Relaxed structures: Ba2HfNbO6

In Ba2HfNbO6, a fraction x of the Ba atoms was replaced by Pb. Every composition used one cell of 10 atoms with 2 of these sites, and the atoms and the lattice relaxed.

Ba2HfNbO6 (Fm-3m), relaxed in PBEsol (VASP):
{"group": "Fm-3m", "cell": {"a": 8.215}, "sites": [["Ba", "8c", 0.25, 0.25, 0.25], ["Hf", "4a", 0, 0, 0], ["Nb", "4b", 0, 0, 0.5], ["O", "24e", 0, 0, 0.2531]]}

Ba2HfNbO6 (Fm-3m), relaxed in rMS-RPBEl (VASP):
{"group": "Fm-3m", "cell": {"a": 8.307}, "sites": [["Ba", "8c", 0.25, 0.25, 0.25], ["Hf", "4a", 0, 0, 0], ["Nb", "4b", 0, 0, 0.5], ["O", "24e", 0, 0, 0.2529]]}

BaPbHfNbO6 (F-43m), relaxed in r2SCAN (VASP):
{"group": "F-43m", "cell": {"a": 8.221}, "sites": [["Ba", "4c", 0.25, 0.25, 0.25], ["Hf", "4a", 0, 0, 0], ["Nb", "4b", 0, 0, 0.5], ["O", "24f", 0, 0, 0.253], ["Pb", "4d", 0.25, 0.25, 0.75]]}

Pb2HfNbO6 (Fm-3m), unstable to distortion according to a learned potential, relaxed in rMS-RPBEl (VASP):
{"group": "Fm-3m", "cell": {"a": 8.222}, "sites": [["Hf", "4a", 0, 0, 0], ["Nb", "4b", 0, 0, 0.5], ["O", "24e", 0, 0, 0.2537], ["Pb", "8c", 0.25, 0.25, 0.25]]}
